Relaxed structures: Ga3NPAs

In Ga3NPAs, every Ga atom was replaced by B, Al or In. Each began in the structure of Ga3NPAs, and the atoms and the lattice relaxed within its symmetry.

B3NPAs (P3m1), unstable to distortion according to a learned potential, relaxed in PBE (VASP):
{"group": "P3m1", "cell": {"a": 3.111, "c": 7.601}, "sites": [["As", "1a", 0, 0, 0.7597], ["B", "1a", 0, 0, 0.0314], ["B", "1b", "1/3", "2/3", 0.3057], ["B", "1c", "2/3", "1/3", 0.6554], ["N", "1b", "1/3", "2/3", 0.0971], ["P", "1c", "2/3", "1/3", 0.4008]]}

Al3NPAs (P3m1), relaxed in PBE (VASP):
{"group": "P3m1", "cell": {"a": 3.686, "c": 9.17}, "sites": [["Al", "1a", 0, 0, 0.0366], ["Al", "1b", "1/3", "2/3", 0.2978], ["Al", "1c", "2/3", "1/3", 0.6566], ["As", "1a", 0, 0, 0.7694], ["N", "1b", "1/3", "2/3", 0.0904], ["P", "1c", "2/3", "1/3", 0.3992]]}

Al3NPAs (P3m1), held on the lattice of Ga3NPAs, relaxed in PBE (VASP):
{"group": "P3m1", "cell": {"a": 3.743, "c": 9.233}, "sites": [["Al", "1a", 0, 0, 0.0363], ["Al", "1b", "1/3", "2/3", 0.2986], ["Al", "1c", "2/3", "1/3", 0.6571], ["As", "1a", 0, 0, 0.7679], ["N", "1b", "1/3", "2/3", 0.0916], ["P", "1c", "2/3", "1/3", 0.3985]]}
